Relaxed structures: Ca4Nb2O9

In Ca4Nb2O9, every O atom was replaced by S or Se. Each began in the structure of Ca4Nb2O9, and the atoms and the lattice relaxed within its symmetry.

Ca4Nb2O9 (P63/m), relaxed in PBEsol:
{"group": "P6_3/m", "cell": {"a": 5.623, "c": 14.972}, "sites": [["Ca", "2a", 0, 0, 0.25], ["Ca", "2b", 0, 0, 0], ["Ca", "4f", "1/3", "2/3", 0.1442], ["Nb", "4f", "1/3", "2/3", 0.6496], ["O", "6h", 0.0294, 0.604, 0.75], ["O", "12i", 0.0557, 0.3422, 0.5983]]}

Ca4Nb2S9 (P63/m), unstable to distortion according to a learned potential, relaxed in r2SCAN:
{"group": "P6_3/m", "cell": {"a": 6.788, "c": 18.463}, "sites": [["Ca", "2a", 0, 0, 0.25], ["Ca", "2b", 0, 0, 0], ["Ca", "4f", "1/3", "2/3", 0.1524], ["Nb", "4f", "1/3", "2/3", 0.6505], ["S", "6h", 0.0249, 0.6097, 0.75], ["S", "12i", 0.0486, 0.3434, 0.5948]]}

Ca4Nb2Se9 (P63/m), unstable to distortion according to a learned potential, relaxed in r2SCAN:
{"group": "P6_3/m", "cell": {"a": 7.102, "c": 19.282}, "sites": [["Ca", "2a", 0, 0, 0.25], ["Ca", "2b", 0, 0, 0], ["Ca", "4f", "1/3", "2/3", 0.1546], ["Nb", "4f", "1/3", "2/3", 0.6488], ["Se", "6h", 0.0271, 0.6138, 0.75], ["Se", "12i", 0.043, 0.3442, 0.5924]]}
